Relaxed structures: Be12Ti

In Be12Ti, every Ti atom was replaced by V, Mn or Hf. Each began in the structure of Be12Ti, and the atoms and the lattice relaxed within its symmetry.

Be12V (I4/mmm), spin-polarized, relaxed in PBE (GPAW):
{"group": "I4/mmm", "cell": {"a": 7.244, "c": 4.159}, "sites": [["Be", "8f", 0.25, 0.25, 0.25], ["Be", "8i", 0, 0.3489, 0], ["Be", "8j", 0, 0.212, 0.5], ["V", "2a", 0, 0, 0]]}

Be12Mn (I4/mmm), spin-polarized, relaxed in PBE (GPAW):
{"group": "I4/mmm", "cell": {"a": 7.192, "c": 4.127}, "sites": [["Be", "8f", 0.25, 0.25, 0.25], ["Be", "8i", 0, 0.3468, 0], ["Be", "8j", 0, 0.2101, 0.5], ["Mn", "2a", 0, 0, 0]]}

Be12Mn (I4/mmm), held on the lattice of Be12Ti, spin-polarized, relaxed in PBE (GPAW):
{"group": "I4/mmm", "cell": {"a": 7.338, "c": 4.179}, "sites": [["Be", "8f", 0.25, 0.25, 0.25], ["Be", "8i", 0, 0.3465, 0], ["Be", "8j", 0, 0.211, 0.5], ["Mn", "2a", 0, 0, 0]]}
